Relaxed structures: Si3N4

A uniaxial stress strained Si3N4 along [0001]. Positive strain is tensile. The atoms and the rest of the lattice relaxed, so that the only stress is the imposed one.

Si3N4 (P31c), -2.4% uniaxial strain along [0001], relaxed in PBE (VASP):
{"group": "P31c", "cell": {"a": 7.851, "c": 5.524}, "sites": [["N", "2a", 0, 0, 0.4911], ["N", "2b", "1/3", "2/3", 0.1359], ["N", "6c", 0.0053, 0.32, 0.2357], ["N", "6c", 0.046, 0.656, 0.4694], ["Si", "6c", 0.0842, 0.5698, 0.1944], ["Si", "6c", 0.0879, 0.2532, 0.4902]]}

Si3N4 (P31c), -1.2% uniaxial strain along [0001], relaxed in PBE (VASP):
{"group": "P31c", "cell": {"a": 7.83, "c": 5.592}, "sites": [["N", "2a", 0, 0, 0.49], ["N", "2b", "1/3", "2/3", 0.1385], ["N", "6c", 0.0048, 0.3194, 0.235], ["N", "6c", 0.0457, 0.6558, 0.4694], ["Si", "6c", 0.0833, 0.5701, 0.1955], ["Si", "6c", 0.087, 0.2533, 0.4892]]}

Si3N4 (P31c), +1.2% uniaxial strain along [0001], relaxed in PBE (VASP):
{"group": "P31c", "cell": {"a": 7.788, "c": 5.728}, "sites": [["N", "2a", 0, 0, 0.4881], ["N", "2b", "1/3", "2/3", 0.1432], ["N", "6c", 0.0039, 0.3182, 0.2339], ["N", "6c", 0.0454, 0.6551, 0.4694], ["Si", "6c", 0.0816, 0.5705, 0.1975], ["Si", "6c", 0.0854, 0.2536, 0.4875]]}

Si3N4 (P31c), +2.4% uniaxial strain along [0001], relaxed in PBE (VASP):
{"group": "P31c", "cell": {"a": 7.768, "c": 5.796}, "sites": [["N", "2a", 0, 0, 0.4874], ["N", "2b", "1/3", "2/3", 0.1448], ["N", "6c", 0.0033, 0.3174, 0.2334], ["N", "6c", 0.0456, 0.6547, 0.4695], ["Si", "6c", 0.0807, 0.5704, 0.1984], ["Si", "6c", 0.0848, 0.2538, 0.4867]]}

Si3N4 (P31c), +2.4% uniaxial strain along [0001], other dimensions held, relaxed in PBE (VASP):
{"group": "P31c", "cell": {"a": 7.809, "c": 5.796}, "sites": [["N", "2a", 0, 0, 0.4871], ["N", "2b", "1/3", "2/3", 0.1459], ["N", "6c", 0.0045, 0.318, 0.2328], ["N", "6c", 0.0454, 0.6547, 0.4697], ["Si", "6c", 0.0812, 0.5705, 0.1985], ["Si", "6c", 0.0851, 0.2537, 0.4867]]}
